Orthorhombic AgSbS from first principles

The starting structure is a calculated one from the Alexandria database (agm002182991).

We optimised the atoms and lattice with plane-wave HSE06 in our DFT code, keeping the symmetry. For comparison we relaxed it with r2SCAN (our DFT code) and the machine-learned potential PET-MAD-S 1.6.

Computing times, on virtual CPUs of a shared AMD EPYC server
Method | k-points | One run
HSE06 (our DFT code) | 2×6×4 | 1.8 min on 4 CPUs
HSE06 (VASP) | 2×5×3 | not given
r2SCAN (our DFT code) | 2×6×4 | 72 s on 1 CPU
mBEEF (VASP) | 2×6×4 | not given
r2SCAN+D3(BJ)-ATM (our DFT code) | 2×6×4 | 55 s on 1 CPU
HSE12s+SOC (our DFT code) | 1×3×2 | 3.3 min on 2 CPUs
PET-MAD-S 1.6 | n/a | under 1 s on 1 CPU
One run is the wall time to compute the 12-atom cell from scratch, at fixed geometry with those k-points, plus any analysis of its bands, orbitals and charges, which differs between methods. Semilocal runs correct the energies, forces and stresses of HSE06 (VASP) for a coarse k-mesh, and a single run's time leaves them out.

Spin-orbit coupling is left out of the properties listed below, though the crystal holds Sb. The formation energy's elemental references include the S8 molecule.

data_AgSbS
_symmetry_space_group_name_H-M 'Pnma'
_symmetry_Int_Tables_number 62
_cell_length_a 12.544
_cell_length_b 4.238
_cell_length_c 6.199
_cell_angle_alpha 90
_cell_angle_beta 90
_cell_angle_gamma 90
loop_
_atom_site_label
_atom_site_fract_x
_atom_site_fract_y
_atom_site_fract_z
S1 0.3338 0.25 0.299
Ag1 0.1768 0.25 0.0317
Sb1 0.0126 0.25 0.3456

Ag has 3 S at 2.57 and 1 Sb at 2.83 Å.

Property | HSE06 | r2SCAN | PET-MAD-S 1.6
Band gap (eV) | 0.86 | 0.35 | n/a
Formation energy (eV/atom) | −0.157 | −0.147 | −0.143
Volume per atom (Å³) | 27.47 | 27.16 | 26.95
Bulk modulus (GPa) | n/a | n/a | 43
Harmonic-mean hole mass (m_e) | n/a | 0.22 | n/a

In HSE06 the gap is indirect; the valence edge is mainly S p, Ag d and Sb p. Local-orbital LDA in the program GPAW disagrees on the band gap, giving 0.00 eV. PBEsol in our DFT code disagrees on the band gap, giving 0.00 eV.

At 0 K, PBEsol in our DFT code finds no imaginary vibration at the zone centre.